Monoclinic Y2Cu3AlGa from first principles

Y2Cu3AlGa was derived from Y2Cu3Ga2 (C2/m) by replacing 50% of the Ga by Al in an ordered pattern.

We optimised the atoms and lattice with plane-wave r2SCAN in our DFT code, keeping the symmetry. For comparison we relaxed it with the hybrid HSE06 (our DFT code), PBEsol (our DFT code) and the machine-learned potential PET-MAD-S 1.6.

Computing times, on virtual CPUs of a shared AMD EPYC server
Method | k-points | One run
r2SCAN (our DFT code) | 10×10×6 | 4.1 min on 1 CPU
PBEsol (our DFT code) | 10×10×6 | 2.2 min on 1 CPU
r2SCAN+SOC (our DFT code) | 10×10×6 | 4.1 min on 4 CPUs
HSE06 (our DFT code) | 8×8×5 | 4.2 min on 6 CPUs
PET-MAD-S 1.6 | n/a | under 1 s on 1 CPU
One run is the wall time to compute the 7-atom cell from scratch, at fixed geometry with those k-points, plus any analysis of its bands, orbitals and charges, which differs between methods.

HSE06 tends to make a metal's bands too wide and its moments too large, so a GGA is often nearer to measurement. The density of states is a broadened average over interpolated bands, and can be 20% or more from the value at the Fermi level itself.

Property | r2SCAN | HSE06 | PBEsol | PET-MAD-S 1.6
Formation energy (eV/atom) | −0.410 | −0.418 | −0.394 | −0.396
Volume per atom (Å³) | 18.00 | 18.45 | 17.51 | 18.00
Bulk modulus (GPa) | 88 | n/a | 92 | 76
Density of states within 0.4 eV of E_F (states/eV per atom) | 0.52 | 0.41 | 0.57 | n/a
Shear modulus (GPa) | 41 | n/a | 41 | 35
Debye temperature from elasticity (K) | 328 | n/a | 328 | 305

It has no band gap in r2SCAN. It has none in HSE06 either. GAM in the program VASP disagrees on the formation energy, giving −0.246 eV/atom.

At 0 K, PBEsol finds no imaginary vibration at the zone centre. Its r2SCAN energy of mixing from Y2Cu3Ga2 and Y2Cu3Al2 in the C2/m structure is +4 meV/atom.

The crystal is monoclinic (Cm). Its primitive cell in extended XYZ format, in Å:
7
Lattice="5.2117 -2.0617 -0.0576 5.2117 2.0617 -0.0576 -2.6199 0 5.8923" pbc="T T T"
Cu 7.768 0 5.777
Cu -0.074 0 2.478
Cu 7.902 0 3.311
Al 1.748 0 4.441
Ga 6.07 0 1.314
Y 3.054 0 1.389
Y 4.745 0 4.398